Crystal record: MnPt2Ni9 (P4/mmm)

MnPt2Ni9 was built from FePt2Ni9 (P4/mmm; itself made from PtNi3 by substitution) by replacing Fe by Mn.

The geometry is from PBE (VASP, 500 eV cutoff) under symmetry constraints. Values from the machine-learned potential PET-OMat-S follow a separate relaxation.

Computing times, on virtual CPUs of a shared server
Method | k-points | One run
PBE (VASP) | 8×8×3 | 2.7 min on 8 CPUs
PET-OMat-S | n/a | under 1 s on 1 CPU
One run is the wall time to compute the 12-atom cell from scratch, at fixed geometry with those k-points, plus any analysis of its bands, orbitals and charges, which differs between methods.

The density of states is a broadened average over interpolated bands, and can be 20% or more from the value at the Fermi level itself. The formation energy's elemental references include antiferromagnetic fcc Mn. The spins were started parallel, and another order may lie lower.

data_MnPt2Ni9
_symmetry_space_group_name_H-M 'P4/mmm'
_symmetry_Int_Tables_number 123
_cell_length_a 3.627
_cell_length_b 3.627
_cell_length_c 10.905
_cell_angle_alpha 90
_cell_angle_beta 90
_cell_angle_gamma 90
loop_
_atom_site_label
_atom_site_fract_x
_atom_site_fract_y
_atom_site_fract_z
Mn1 0 0 0
Ni1 0 0.5 0.1615
Ni2 0.5 0.5 0
Ni3 0 0.5 0.5
Ni4 0.5 0.5 0.3285
Pt1 0 0 0.3327

At 0 K, PET-OMat-S finds no imaginary vibration in a supercell of 48 atoms.

Property | PBE | PET-OMat-S
Formation energy (eV/atom) | −0.080 | −0.084
Spin moment per atom (μB) | 0.83 | n/a
Volume per atom (Å³) | 11.96 | 11.84
Bulk modulus (GPa) | n/a | 191
Density of states within 0.4 eV of E_F (states/eV per atom) | 1.34 | n/a

It has no band gap in PBE, and the states at the Fermi level are mainly Ni d.